Relaxed structures: Sn3Ge3N8

One point defect at a time was put into Sn3Ge3N8: N vacancy (next to 2 Ge and 1 Sn); Ge vacancy. The perfect cell has 28 atoms. Its lattice was held, and the atoms relaxed.

Sn3Ge3N8 (P-6), relaxed in TPSS (VASP):
{"group": "P-6", "cell": {"a": 8.493, "c": 3.28}, "sites": [["Ge", "3j", 0.4194, 0.1606, 0], ["N", "1d", "1/3", "2/3", 0.5], ["N", "1e", "2/3", "1/3", 0], ["N", "3j", 0.2852, 0.2803, 0], ["N", "3k", 0.3665, 0.0252, 0.5], ["Sn", "3k", 0.1491, 0.7527, 0.5]]}

Sn3Ge3N8 (P-6), relaxed in optB88-vdW (CP2K):
{"group": "P-6", "cell": {"a": 8.512, "c": 3.291}, "sites": [["Ge", "3j", 0.0864, 0.4991, 0], ["N", "1b", 0, 0, 0.5], ["N", "1c", "1/3", "2/3", 0], ["N", "3j", 0.381, 0.3353, 0], ["N", "3k", 0.0334, 0.3652, 0.5], ["Sn", "3k", 0.2727, 0.18, 0.5]]}

A neutral N vacancy (next to 2 Ge and 1 Sn) in Sn3Ge3N8 (P-6), 28-atom cell, relaxed in r2SCAN (VASP):
27
Lattice="0 0 6.499 4.222 -7.3127 0 4.222 7.3127 0" pbc="T T T"
Ge 4.526 -4.225 0.018
N 4.245 -2.384 0.012
Ge 2.487 -1.811 0.007
N 2.994 5.125 0.044
N 7.15 2.176 0.064
N 5.434 -4.632 1.625
N 1.66 -2.298 1.625
Sn 2.582 1.156 1.625
Sn 6.114 1.303 1.625
N 4.279 2.263 1.625
Sn 3.945 4.279 1.625
Ge 4.526 -4.225 3.232
N 4.245 -2.384 3.237
Ge 2.487 -1.811 3.243
N 7.15 2.176 3.185
N 2.994 5.125 3.205
Ge 5.666 -1.175 3.29
N 2.479 0.021 3.266
N 5.381 -4.653 4.874
N 1.712 -2.382 4.874
N 5.64 -0.229 4.874
Sn 2.645 1.209 4.874
Sn 6.121 1.796 4.874
N 4.211 2.478 4.874
Sn 3.909 4.477 4.874
Ge 5.666 -1.175 6.458
N 2.479 0.021 6.483

A neutral N vacancy (next to 2 Ge and 1 Sn) in Sn3Ge3N8 (P-6), 28-atom cell, relaxed in PBEsol (GPAW):
27
Lattice="0 0 6.4952 4.21 -7.292 0 4.21 7.292 0" pbc="T T T"
Ge 4.556 -4.205 0.016
N 4.234 -2.367 0.014
Ge 2.451 -1.845 0.009
N 2.997 5.158 0.047
N 7.167 2.153 0.065
N 5.498 -4.582 1.624
N 1.627 -2.356 1.624
Sn 2.581 1.116 1.624
Sn 6.113 1.32 1.624
N 4.267 2.236 1.624
Sn 3.879 4.244 1.624
Ge 4.556 -4.205 3.231
N 4.234 -2.367 3.233
Ge 2.451 -1.845 3.239
N 7.167 2.153 3.182
N 2.997 5.158 3.201
Ge 5.636 -1.127 3.278
N 2.41 0.002 3.267
N 5.438 -4.611 4.871
N 1.692 -2.458 4.871
N 5.576 -0.173 4.871
Sn 2.667 1.174 4.871
Sn 6.12 1.841 4.871
N 4.199 2.472 4.871
Sn 3.851 4.457 4.871
Ge 5.636 -1.127 6.465
N 2.41 0.002 6.476

A neutral N vacancy (next to 2 Ge and 1 Sn) in Sn3Ge3N8 (P-6), 28-atom cell, relaxed in TPSS (VASP):
27
Lattice="0 0 6.5604 4.2466 -7.3553 0 4.2466 7.3553 0" pbc="T T T"
Ge 4.614 -4.233 0.015
N 4.268 -2.383 0.011
Ge 2.462 -1.877 0.01
N 3.017 5.213 0.046
N 3.004 -5.184 0.063
N 5.576 -4.606 1.64
N 1.63 -2.399 1.64
Sn 2.608 1.111 1.64
Sn 6.178 1.358 1.64
N 4.304 2.25 1.64
Sn 3.886 4.273 1.64
N 3.004 -5.184 3.217
N 3.017 5.213 3.234
Ge 4.614 -4.233 3.266
N 4.268 -2.383 3.269
Ge 2.462 -1.877 3.27
Ge 5.678 -1.119 3.308
N 2.407 -0.01 3.3
N 5.515 -4.638 4.92
N 1.701 -2.514 4.92
N 5.614 -0.156 4.92
Sn 2.702 1.166 4.92
Sn 6.179 1.883 4.92
N 4.234 2.488 4.92
Sn 3.861 4.484 4.92
Ge 5.678 -1.119 6.533
N 2.407 -0.01 6.54

A neutral N vacancy (next to 2 Ge and 1 Sn) in Sn3Ge3N8 (P-6), 28-atom cell, relaxed in optB88-vdW (CP2K):
27
Lattice="0 0 6.583 4.2559 -7.3715 0 4.2559 7.3715 0" pbc="T T T"
Ge 4.595 -4.251 0.015
N 4.276 -2.401 0.012
Ge 2.489 -1.857 0.008
N 3.024 5.204 0.038
N 7.239 2.194 0.054
N 5.534 -4.636 1.646
N 1.667 -2.379 1.646
Sn 2.596 1.128 1.646
Sn 6.184 1.362 1.646
N 4.294 2.273 1.646
Sn 3.93 4.316 1.646
N 7.239 2.194 3.237
Ge 4.595 -4.251 3.276
N 4.276 -2.401 3.279
Ge 2.489 -1.857 3.283
Ge 5.694 -1.155 3.33
N 2.46 0 3.308
N 3.024 5.204 3.253
N 5.495 -4.651 4.937
N 1.725 -2.475 4.937
N 5.624 -0.199 4.937
Sn 2.69 1.181 4.937
Sn 6.187 1.842 4.937
N 4.247 2.492 4.937
Sn 3.904 4.504 4.937
Ge 5.694 -1.155 6.544
N 2.46 0 6.567
